Tetragonal VFePt3Ni3 from first principles

VFePt3Ni3 was derived from MnFePt3Ni3 (P-4m2; itself made from Ni3Fe by substitution) by replacing Mn by V.

Method
The geometry is from PBE (VASP, 500 eV cutoff) under symmetry constraints. Values from the machine-learned potential PET-OMat-S follow a separate relaxation.

Computing times, on virtual CPUs of a shared server
Method | k-points | One run
PBE (VASP) | 10×10×5 | 1.9 min on 6 CPUs
PET-OMat-S | n/a | under 1 s on 1 CPU
One run is the wall time to compute the 8-atom cell from scratch, at fixed geometry with those k-points, plus any analysis of its bands, orbitals and charges, which differs between methods.

The density of states is a broadened average over interpolated bands, and can be 20% or more from the value at the Fermi level itself. The spins were started parallel, and another order may lie lower.

Properties
Property | Method and value
Formation energy (eV/atom) | PBE gives −0.280, PET-OMat-S gives −0.272
Spin moment per atom (μB) | PBE gives 0.70
Volume per atom (Å³) | PBE gives 13.16, PET-OMat-S gives 13.15
Bulk modulus (GPa) | PET-OMat-S gives 204
Density of states at E_F (states/eV per atom) | PBE gives 0.89

It has no band gap in PBE, and the states at the Fermi level are mainly Ni d and V d.

Stability
At 0 K, PET-OMat-S finds no imaginary vibration in a supercell of 32 atoms.

Structure
data_VFePt3Ni3
_symmetry_space_group_name_H-M 'P-4m2'
_symmetry_Int_Tables_number 115
_cell_length_a 3.744
_cell_length_b 3.744
_cell_length_c 7.512
_cell_angle_alpha 90
_cell_angle_beta 90
_cell_angle_gamma 90
loop_
_atom_site_label
_atom_site_fract_x
_atom_site_fract_y
_atom_site_fract_z
V1 0 0 0
Fe1 0 0 0.5
Ni1 0 0.5 0.2566
Ni2 0.5 0.5 0.5
Pt1 0.5 0.5 0
Pt2 0.5 0 0.2602